Relaxed structures: LiSbF6

Films of LiSbF6 with (10-10) faces were cut to different thicknesses. Each has the bulk's composition, and bare surfaces. The in-plane lattice was held at the bulk's, and all atoms relaxed.

LiSbF6 (R-3), relaxed in PBEsol:
{"group": "R-3", "cell": {"a": 5.264, "c": 13.658}, "sites": [["F", "18f", 0.0125, 0.6068, 0.2471], ["Li", "3a", 0, 0, 0], ["Sb", "3b", 0, 0, 0.5]]}

LiSbF6 (R-3), relaxed in r2SCAN+D3(BJ)-ATM+SOC:
{"group": "R-3", "cell": {"a": 5.012, "c": 13.601}, "sites": [["F", "18f", 0.0104, 0.6341, 0.2472], ["Li", "3a", 0, 0, 0], ["Sb", "3b", 0, 0, 0.5]]}

The (10-10) surface of LiSbF6 (R-3), 4.5 Å film, relaxed in r2SCAN (doubtful):
24
Lattice="13.6155 0 0 0 5.0858 0 0 0 16.5136" pbc="T T F"
F 10.727 4.182 4.903
Sb 10.353 2.453 5.731
F 12.169 2.62 6.431
F 2.814 0.842 6.684
F 9.439 3.484 7.088
F 10.341 1.015 7.302
F 1.159 3.896 7.265
F 5.683 1.171 7.383
Li 13.39 2.705 7.758
F 3.73 3.852 8.119
F 6.547 0.208 8.157
Sb 2.269 0 8.257
Li 9.077 0 8.257
F 0.808 1.233 8.395
F 11.607 4.878 8.357
Li 4.764 2.38 8.755
F 12.471 3.915 9.13
F 3.38 1.19 9.249
F 7.813 4.071 9.212
F 8.715 1.602 9.426
F 1.725 4.243 9.829
F 5.985 2.466 10.082
Sb 7.801 2.633 10.783
F 7.427 0.904 11.611

The (10-10) surface of LiSbF6 (R-3), 4.5 Å film, relaxed in PBEsol:
24
Lattice="13.6582 0 0 0 5.2638 0 0 0 16.5136" pbc="T T F"
F 10.661 4.173 4.778
Sb 10.383 2.518 5.769
F 12.186 2.76 6.476
F 2.844 0.71 6.616
F 9.44 3.554 7.105
F 10.409 0.952 7.276
F 5.895 1.305 7.307
F 1.089 4.062 7.347
Li 13.38 2.861 7.894
F 6.719 0.255 8.135
F 3.685 3.945 8.179
Sb 2.276 0 8.257
Li 9.105 0 8.257
F 0.868 1.319 8.334
F 11.492 5.009 8.379
Li 4.831 2.403 8.62
F 3.464 1.202 9.166
F 12.316 3.959 9.207
F 7.801 4.311 9.238
F 8.771 1.71 9.408
F 1.709 4.554 9.897
F 6.025 2.504 10.038
Sb 7.828 2.746 10.744
F 7.55 1.091 11.736

The (10-10) surface of LiSbF6 (R-3), 4.5 Å film, relaxed in r2SCAN+D3(BJ)-ATM+SOC:
24
Lattice="13.6013 0 0 0 5.0121 0 0 0 16.5136" pbc="T T F"
F 10.713 4.159 4.907
Sb 10.347 2.421 5.721
F 12.161 2.599 6.421
F 2.792 0.88 6.698
F 9.403 3.443 7.067
F 10.341 1.011 7.31
F 1.154 3.838 7.25
F 5.679 1.172 7.365
Li 13.365 2.664 7.764
F 6.541 0.208 8.142
F 3.738 3.796 8.081
Sb 2.267 0 8.257
Li 9.068 0 8.257
F 0.796 1.216 8.432
F 11.594 4.804 8.372
Li 4.77 2.348 8.75
F 12.456 3.84 9.149
F 7.794 4.001 9.203
F 3.379 1.174 9.263
F 8.732 1.569 9.446
F 1.742 4.132 9.815
F 5.974 2.413 10.092
Sb 7.788 2.591 10.792
F 7.422 0.853 11.607
